Relaxed structures: AlNi

Biaxial strain was applied to AlNi in the (111) plane. Positive strain is tensile. The atoms and the rest of the lattice relaxed, so that the only stress is the imposed one.

AlNi (Pm-3m), +1.5% biaxial strain in the (111) plane, relaxed in PBE (VASP):
{"group": "R-3m", "cell": {"a": 4.153, "c": 4.975}, "sites": [["Al", "3a", 0, 0, 0], ["Ni", "3b", 0, 0, 0.5]]}

AlNi (Pm-3m), +1.5% biaxial strain in the (111) plane, relaxed in PBEsol (Quantum ESPRESSO):
{"group": "R-3m", "cell": {"a": 4.11, "c": 4.923}, "sites": [["Al", "3a", 0, 0, 0], ["Ni", "3b", 0, 0, 0.5]]}

AlNi (Pm-3m), +3% biaxial strain in the (111) plane, relaxed in PBE (VASP):
{"group": "R-3m", "cell": {"a": 4.214, "c": 4.945}, "sites": [["Al", "3a", 0, 0, 0], ["Ni", "3b", 0, 0, 0.5]]}

AlNi (Pm-3m), +3% biaxial strain in the (111) plane, relaxed in PBEsol (Quantum ESPRESSO):
{"group": "R-3m", "cell": {"a": 4.17, "c": 4.894}, "sites": [["Al", "3a", 0, 0, 0], ["Ni", "3b", 0, 0, 0.5]]}

AlNi (Pm-3m), +4.5% biaxial strain in the (111) plane, relaxed in PBE (VASP):
{"group": "R-3m", "cell": {"a": 4.275, "c": 4.919}, "sites": [["Al", "3a", 0, 0, 0], ["Ni", "3b", 0, 0, 0.5]]}

AlNi (Pm-3m), +4.5% biaxial strain in the (111) plane, relaxed in PBEsol (Quantum ESPRESSO):
{"group": "R-3m", "cell": {"a": 4.231, "c": 4.868}, "sites": [["Al", "3a", 0, 0, 0], ["Ni", "3b", 0, 0, 0.5]]}

AlNi (Pm-3m), +4.5% biaxial strain in the (111) plane, relaxed in r2SCAN (GPAW):
{"group": "R-3m", "cell": {"a": 4.236, "c": 4.875}, "sites": [["Al", "3a", 0, 0, 0], ["Ni", "3b", 0, 0, 0.5]]}

AlNi (Pm-3m), +4.5% biaxial strain in the (111) plane, other dimensions held, relaxed in PBE (VASP):
{"group": "R-3m", "cell": {"a": 4.275, "c": 5.011}, "sites": [["Al", "3a", 0, 0, 0], ["Ni", "3b", 0, 0, 0.5]]}

AlNi (Pm-3m), +4.5% biaxial strain in the (111) plane, other dimensions held, relaxed in PBEsol (Quantum ESPRESSO):
{"group": "R-3m", "cell": {"a": 4.231, "c": 4.959}, "sites": [["Al", "3a", 0, 0, 0], ["Ni", "3b", 0, 0, 0.5]]}
